Orthorhombic Ni3Cu2Ga from first principles

The starting structure is a calculated one from the Alexandria database (agm005712921).

How was it computed?
r2SCAN: meta-GGA DFT (VASP), gave the structure
MACE-MPA-0: machine-learned potential, relaxed for itself

Computing times, on virtual CPUs of a shared Intel Xeon server
Method | k-points | One run
r2SCAN (VASP) | 10×10×11 | not given
r2SCAN (GPAW) | 10×10×11 | 7.1 min on 8 CPUs
MS0 (VASP) | 10×10×11 | not given
MS2 (VASP) | 10×10×11 | not given
MACE-MPA-0 | n/a | under 1 s on 1 CPU
One run is the wall time to compute the 6-atom cell from scratch, at fixed geometry with those k-points, plus any analysis of its bands, orbitals and charges, which differs between methods.

The properties listed below are for a state with no moment on Ni. The density of states is a broadened average over interpolated bands, and can be 20% or more from the value at the Fermi level itself.

Where are the atoms?
data_Ni3Cu2Ga
_symmetry_space_group_name_H-M 'Cmmm'
_symmetry_Int_Tables_number 65
_cell_length_a 3.684
_cell_length_b 10.926
_cell_length_c 3.338
_cell_angle_alpha 90
_cell_angle_beta 90
_cell_angle_gamma 90
loop_
_atom_site_label
_atom_site_fract_x
_atom_site_fract_y
_atom_site_fract_z
Ni1 0 0 0
Ni2 0 0.3342 0
Cu1 0 0.1696 0.5
Ga1 0 0.5 0.5

What is known of its stability?
At 0 K, MACE-MPA-0 finds no imaginary vibration in a supercell of 12 atoms.

What does the calculation predict?
Property | Method and value
Formation energy (eV/atom) | r2SCAN gives −0.153, MACE-MPA-0 gives −0.164
Volume per atom (Å³) | r2SCAN gives 11.19, MACE-MPA-0 gives 11.67
Bulk modulus (GPa) | MACE-MPA-0 gives 160
Density of states at E_F (states/eV per atom) | r2SCAN gives 0.54

It has no band gap in r2SCAN, and the states at the Fermi level are mainly Ni d.